Relaxed structures: NbCrN

Films of NbCrN with (101) faces were cut to different thicknesses. Each has the bulk's composition, and bare surfaces. The in-plane lattice was held at the bulk's, and all atoms relaxed.

NbCrN (P4/nmm), relaxed in r2SCAN+rVV10:
{"group": "P4/nmm", "origin": 2, "cell": {"a": 3.003, "c": 7.343}, "sites": [["Cr", "2c", 0.25, 0.25, 0.9146], ["N", "2c", 0.25, 0.25, 0.6372], ["Nb", "2c", 0.25, 0.25, 0.3217]]}

The (101) surface of NbCrN (P4/nmm), 5.5 Å film, relaxed in r2SCAN:
12
Lattice="7.9555 0 0 0 3.0074 0 0 0 18.1262" pbc="T T F"
Nb 2.571 1.504 6.696
N 4.419 1.504 7.306
Cr 7.787 0 7.469
N 1.898 0 7.937
Cr 6.207 1.504 8.07
Nb 4.005 0 8.859
Nb 1.065 1.504 9.267
Cr 6.818 0 10.056
N 3.171 1.504 10.189
Cr 5.238 1.504 10.658
N 0.651 0 10.82
Nb 2.499 0 11.43

The (101) surface of NbCrN (P4/nmm), 5.5 Å film, relaxed in PBEsol:
12
Lattice="7.8696 0 0 0 2.9979 0 0 0 18.1262" pbc="T T F"
Nb 2.598 1.499 6.714
N 4.448 1.499 7.319
Cr 7.705 0 7.436
N 1.78 0 7.849
Cr 6.154 1.499 8.127
Nb 3.878 0 8.834
Nb 1.137 1.499 9.292
Cr 6.731 0 9.999
N 3.235 1.499 10.277
Cr 5.179 1.499 10.69
N 0.567 0 10.807
Nb 2.416 0 11.413

The (101) surface of NbCrN (P4/nmm), 5.5 Å film, relaxed in r2SCAN+rVV10:
12
Lattice="7.933 0 0 0 3.0027 0 0 0 18.1262" pbc="T T F"
Nb 2.556 1.501 6.694
N 4.406 1.501 7.304
Cr 7.771 0 7.465
N 1.895 0 7.942
Cr 6.19 1.501 8.073
Nb 3.993 0 8.855
Nb 1.062 1.501 9.271
Cr 6.798 0 10.054
N 3.16 1.501 10.184
Cr 5.217 1.501 10.661
N 0.649 0 10.822
Nb 2.499 0 11.432

The (101) surface of NbCrN (P4/nmm), 8.3 Å film, relaxed in r2SCAN:
18
Lattice="7.9555 0 0 0 3.0074 0 0 0 20.8982" pbc="T T F"
Nb 2.627 1.504 6.687
N 4.477 1.504 7.294
Cr 7.842 0 7.443
N 1.93 0 7.928
Cr 6.213 1.504 8.12
Nb 4.017 0 8.827
Nb 1.055 1.504 9.227
Cr 6.76 0 10.027
N 3.205 1.504 10.164
N 0.71 0 10.735
Cr 5.11 1.504 10.871
Nb 2.86 0 11.671
Nb 7.854 1.504 12.071
Cr 5.657 0 12.778
N 1.985 1.504 12.97
Cr 4.029 1.504 13.455
N 7.394 0 13.604
Nb 1.288 0 14.211

The (101) surface of NbCrN (P4/nmm), 8.3 Å film, relaxed in PBEsol:
18
Lattice="7.8696 0 0 0 2.9979 0 0 0 20.8982" pbc="T T F"
Nb 2.637 1.499 6.708
N 4.494 1.499 7.286
Cr 7.743 0 7.431
N 1.825 0 7.87
Cr 6.149 1.499 8.155
Nb 3.914 0 8.806
Nb 1.082 1.499 9.26
Cr 6.696 0 10.023
N 3.174 1.499 10.167
N 0.699 0 10.731
Cr 5.046 1.499 10.875
Nb 2.791 0 11.639
Nb 7.828 1.499 12.093
Cr 5.593 0 12.743
N 2.047 1.499 13.028
Cr 3.999 1.499 13.467
N 7.248 0 13.612
Nb 1.236 0 14.19

The (101) surface of NbCrN (P4/nmm), 8.3 Å film, relaxed in r2SCAN+rVV10:
18
Lattice="7.933 0 0 0 3.0027 0 0 0 20.8982" pbc="T T F"
Nb 2.614 1.501 6.686
N 4.464 1.501 7.293
Cr 7.822 0 7.442
N 1.922 0 7.932
Cr 6.195 1.501 8.124
Nb 4.004 0 8.827
Nb 1.053 1.501 9.231
Cr 6.742 0 10.027
N 3.192 1.501 10.162
N 0.712 0 10.736
Cr 5.095 1.501 10.871
Nb 2.851 0 11.667
Nb 7.833 1.501 12.071
Cr 5.642 0 12.774
N 1.982 1.501 12.966
Cr 4.015 1.501 13.456
N 7.373 0 13.605
Nb 1.29 0 14.212

The (101) surface of NbCrN (P4/nmm), 11.1 Å film, relaxed in r2SCAN:
24
Lattice="7.9555 0 0 0 3.0074 0 0 0 23.6701" pbc="T T F"
Nb 2.62 1.504 6.678
N 4.461 1.504 7.289
Cr 7.811 0 7.424
N 1.903 0 7.915
Cr 6.195 1.504 8.116
Nb 3.988 0 8.841
Nb 1.039 1.504 9.21
Cr 6.763 0 10.019
N 3.185 1.504 10.137
N 0.721 0 10.733
Cr 5.071 1.504 10.906
Nb 2.881 0 11.619
Nb 7.835 1.504 12.051
Cr 5.645 0 12.764
N 2.04 1.504 12.937
N 7.531 0 13.533
Cr 3.953 1.504 13.652
Nb 1.722 0 14.46
Nb 6.728 1.504 14.829
Cr 4.521 0 15.554
N 0.857 1.504 15.755
Cr 2.905 1.504 16.246
N 6.255 0 16.381
Nb 0.141 0 16.992

The (101) surface of NbCrN (P4/nmm), 11.1 Å film, relaxed in PBEsol:
24
Lattice="7.8696 0 0 0 2.9979 0 0 0 23.6701" pbc="T T F"
Nb 2.621 1.499 6.707
N 4.473 1.499 7.293
Cr 7.726 0 7.438
N 1.823 0 7.867
Cr 6.136 1.499 8.158
Nb 3.912 0 8.828
Nb 1.078 1.499 9.239
Cr 6.7 0 10.029
N 3.163 1.499 10.144
N 0.71 0 10.731
Cr 5.012 1.499 10.915
Nb 2.824 0 11.611
Nb 7.776 1.499 12.06
Cr 5.588 0 12.755
N 2.021 1.499 12.939
N 7.438 0 13.526
Cr 3.9 1.499 13.641
Nb 1.653 0 14.431
Nb 6.688 1.499 14.843
Cr 4.464 0 15.512
N 0.908 1.499 15.803
Cr 2.874 1.499 16.232
N 6.128 0 16.377
Nb 0.109 0 16.963

The (101) surface of NbCrN (P4/nmm), 11.1 Å film, relaxed in r2SCAN+rVV10:
24
Lattice="7.933 0 0 0 3.0027 0 0 0 23.6701" pbc="T T F"
Nb 2.609 1.501 6.681
N 4.451 1.501 7.291
Cr 7.791 0 7.427
N 1.897 0 7.921
Cr 6.179 1.501 8.122
Nb 3.977 0 8.843
Nb 1.038 1.501 9.216
Cr 6.745 0 10.022
N 3.174 1.501 10.137
N 0.722 0 10.736
Cr 5.057 1.501 10.907
Nb 2.871 0 11.618
Nb 7.814 1.501 12.052
Cr 5.629 0 12.763
N 2.031 1.501 12.934
N 7.512 0 13.533
Cr 3.941 1.501 13.649
Nb 1.715 0 14.454
Nb 6.709 1.501 14.827
Cr 4.507 0 15.548
N 0.855 1.501 15.749
Cr 2.894 1.501 16.243
N 6.235 0 16.379
Nb 0.144 0 16.989
